Crystal record: Pr3MnSi2 (Pnma)

The starting structure is that of Ce3NiGe2 (Pnma), with Ce replaced by Pr, Ni replaced by Mn, and Ge replaced by Si.

Method
VASP relaxed the atoms and the lattice in PBE, with PBE PAW potentials (Si, Mn_pv, Pr_3), a 520 eV cutoff, Gaussian smearing of 0.1 eV and 2×6×2 k-points along the computed cell's own vectors. The spins are collinear and spin–orbit coupling is left out, so no moment has an orbital part. An atom's moment is the part within a sphere round it, so the atoms' moments needn't add up to the cell's. In a test, such moments on V to Ni lay typically 0.2 to 0.4 μB from measured ordered moments. In a test, a search of spin orders like the one below ended with antiparallel spins for three in four known antiferromagnets, and with parallel ones for seven in eight ferromagnets.

Computing times, on virtual CPUs of a shared server
Method | k-points | Work | Runs | Total CPU time
PBE (VASP) | 2×6×2 | 1 cell of 24 atoms, relaxed | 6 | 6.7 h
A total includes any relaxation, mostly from another method's geometry, and further runs for band edges, spin states, other properties or references, whose cells and meshes can differ.

The 4f electrons of Pr are frozen in the core, as in Pr³⁺, so no computed moment includes theirs. By Hund's rules the free ion has 3.2 μB, from spin and orbit together, and a crystal's field can lower that. The PBE formation energy is against the pure elements, each relaxed by the same method, and has no fitted corrections. In a test on known compounds, such values lay typically 0.05 eV per atom from measured enthalpies, and over 0.18 in one case of ten. It doesn't show whether the crystal is stable against other compounds.

Structure
The crystal is orthorhombic, Pnma (No. 62), with a = 11.966 Å, b = 4.326 Å, c = 11.729 Å. These and the sites are of the conventional cell, and the computed one has 24 atoms.

Element | Site | Position | Spin moment in PBE, without the 4f electrons of Pr (μB)
Si | 4c | 0.3033, 1/4, 0.0124 | 0.01
Si | 4c | 0.0337, 3/4, 0.1828 | 0.00
Mn | 4c | 0.1311, 1/4, 0.1336 | 2.93
Pr | 4c | 0.0561, 1/4, 0.3792 | −0.15
Pr | 4c | 0.2085, 1/4, 0.7034 | −0.17
Pr | 4c | 0.3798, 1/4, 0.4401 | −0.14

Results
Property | Method and value
Net spin moment of the 24-atom cell, without the 4f electrons of Pr | PBE gives 8.04 μB
Formation energy | PBE gives −0.462 eV/atom
Volume | PBE gives 25.29 Å³ per atom

In PBE the state given has parallel spins, and no gap or one of under 0.1 eV. Its spins started with sizes of 4 μB on Mn. The crystal was first relaxed from a start with parallel spins, and two other patterns of signs were then tried at that geometry. The first state is the one given. The nearest other had antiparallel spins that cancel, and lay 68 meV per atom of Mn above it. An order that wasn't tried may lie lower. The relaxation kept the symmetry of the atoms and their starting spins. Any distortions of under 0.02 Å were then averaged out.